Computed properties of Ti2Al3Pt3 (Pmmn)

This crystal was built from NbAl3 (I4/mmm) by making a 2 + 2 superlattice of Al and Pt (100) planes, then replacing Nb by Ti.

How was it computed?
Structure relaxed by r2SCAN in our DFT code. Relaxed separately: the machine-learned potential PET-OMAD-S and BEEF-vdW (VASP).

Computing times, on virtual CPUs of a shared Intel Xeon server
Method | k-points | One run
r2SCAN (our DFT code) | 7×4×4 | 2.9 min on 1 CPU
BEEF-vdW (VASP) | 7×4×4 | not given
r2SCAN+D3(BJ) (our DFT code) | 7×4×4 | 1.7 min on 1 CPU
PET-OMAD-S | n/a | under 1 s on 1 CPU
One run is the wall time to compute the 16-atom cell from scratch, at fixed geometry with those k-points, plus any analysis of its bands, orbitals and charges, which differs between methods.

BEEF-vdW is a GGA with nonlocal correlation for dispersion forces, fitted with surface chemistry in mind. The density of states is a broadened average over interpolated bands, and can be 20% or more from the value at the Fermi level itself.

Where are the atoms?
The crystal is orthorhombic (Pmmn). Its primitive cell in extended XYZ format, in Å:
16
Lattice="0 3.9117 0 0 0 7.7866 8.0116 0 0" pbc="T T T"
Pt 4.006 0 7.757
Pt 0 1.956 1.976
Pt 6.088 1.956 7.668
Pt 2.083 0 2.065
Pt 1.923 1.956 7.668
Pt 5.929 0 2.065
Al 4.006 0 3.866
Al 0 1.956 5.868
Al 6.006 1.956 3.788
Al 2 0 5.946
Al 2.005 1.956 3.788
Al 6.011 0 5.946
Ti 0 0 0.17
Ti 0 0 3.894
Ti 4.006 1.956 1.777
Ti 4.006 1.956 5.839

What does the calculation predict?
Property | r2SCAN | PET-OMAD-S | BEEF-vdW
Formation energy (eV/atom) | −0.796 | −0.746 | −0.712
Volume per atom (Å³) | 15.25 | 15.06 | 15.62
Bulk modulus (GPa) | 167 | 154 | n/a
Density of states within 0.4 eV of E_F (states/eV per atom) | 0.62 | n/a | 0.70
Shear modulus (GPa) | 72 | 69 | n/a
Debye temperature from elasticity (K) | 353 | 346 | n/a

It has no band gap in r2SCAN.

What is known of its stability?
At 0 K, PBEsol in our DFT code finds no imaginary vibration at the zone centre.